Relaxed structures: BN

A uniaxial stress strained BN along [11-20]. Positive strain is tensile. The atoms and the rest of the lattice relaxed, so that the only stress is the imposed one.

BN (R3m), -2% uniaxial strain along [11-20], relaxed in LDA (Quantum ESPRESSO):
{"group": "Cm", "cell": {"a": 4.337, "b": 2.442, "c": 3.509, "beta": 113.52}, "sites": [["B", "2a", 0.4993, 0.5, 0.0013], ["N", "2a", 0.1682, 0.5, 0.0024]]}

BN (R3m), -1% uniaxial strain along [11-20], relaxed in LDA (Quantum ESPRESSO):
{"group": "Cm", "cell": {"a": 4.326, "b": 2.467, "c": 3.516, "beta": 113.79}, "sites": [["B", "2a", 0.4998, 0.5, 0.0013], ["N", "2a", 0.1677, 0.5, 0.0024]]}

BN (R3m), +1% uniaxial strain along [11-20], relaxed in LDA (Quantum ESPRESSO):
{"group": "Cm", "cell": {"a": 4.305, "b": 2.517, "c": 3.532, "beta": 114.42}, "sites": [["B", "2a", 0.0007, 0, 0.0012], ["N", "2a", 0.1668, 0.5, 0.0025]]}

BN (R3m), +2% uniaxial strain along [11-20], relaxed in LDA (Quantum ESPRESSO):
{"group": "Cm", "cell": {"a": 4.295, "b": 2.542, "c": 3.54, "beta": 114.78}, "sites": [["B", "2a", 0.4986, 0.5, 0.9988], ["N", "2a", 0.3333, 0, 0.9975]]}

BN (R3m), +2% uniaxial strain along [11-20], other dimensions held, relaxed in LDA (Quantum ESPRESSO):
{"group": "Cm", "cell": {"a": 4.316, "b": 2.542, "c": 3.525, "beta": 114.09}, "sites": [["B", "2a", 0.4988, 0.5, 0.9988], ["N", "2a", 0.3331, 0, 0.9975]]}
